Relaxed structures: InAl2P2As

Films of InAl2P2As with (100) faces were cut to different thicknesses. Each has the bulk's composition, and bare surfaces. Indices refer to the conventional cell of the ordered crystal (Imm2). The in-plane lattice was held at the bulk's, and all atoms relaxed.

The (100) surface of InAl2P2As (Imm2), 4.0 Å film, relaxed in PBEsol (GPAW):
12
Lattice="5.6658 0 0 0 12.0405 0 0 0 14.999" pbc="T T F"
As 3.872 0 6.181
P 4.092 3.917 6.324
P 4.092 8.124 6.324
Al 3.046 2.044 7.232
Al 3.046 9.997 7.232
In 3.099 6.02 7.28
In 0.266 0 7.719
Al 0.213 3.977 7.767
Al 0.213 8.064 7.767
P 1.259 2.104 8.675
P 1.259 9.937 8.675
As 1.039 6.02 8.818

The (100) surface of InAl2P2As (Imm2), 6.0 Å film, relaxed in PBEsol (GPAW):
18
Lattice="5.6658 0 0 0 12.0405 0 0 0 16.998" pbc="T T F"
As 4.146 0 6.14
P 4.323 3.874 6.352
P 4.323 8.167 6.352
In 3.099 6.02 6.824
Al 3.027 2.017 6.9
Al 3.027 10.024 6.9
In 5.436 0 8.499
P 1.282 2.081 8.499
Al 5.394 3.923 8.499
As 1.061 6.02 8.499
Al 5.394 8.118 8.499
P 1.282 9.96 8.499
Al 3.027 2.017 10.098
Al 3.027 10.024 10.098
In 3.099 6.02 10.174
P 4.323 3.874 10.645
P 4.323 8.167 10.645
As 4.146 0 10.858

The (100) surface of InAl2P2As (Imm2), 8.0 Å film, relaxed in PBEsol (GPAW):
24
Lattice="5.6658 0 0 0 12.0405 0 0 0 18.9969" pbc="T T F"
As 4.122 0 6.133
P 4.326 3.868 6.334
P 4.326 8.172 6.334
In 3.172 6.02 6.934
Al 3.093 2.02 7.029
Al 3.093 10.021 7.029
In 5.562 0 8.352
Al 5.492 3.93 8.379
Al 5.492 8.11 8.379
As 1.125 6.02 8.504
P 1.345 2.1 8.587
P 1.345 9.94 8.587
P 4.178 3.92 10.41
P 4.178 8.12 10.41
As 3.958 0 10.492
Al 2.659 2.09 10.618
In 2.729 6.02 10.645
Al 2.659 9.95 10.618
Al 0.26 4 11.968
Al 0.26 8.04 11.968
In 0.339 0 12.063
P 1.494 2.152 12.663
P 1.494 9.888 12.663
As 1.289 6.02 12.864
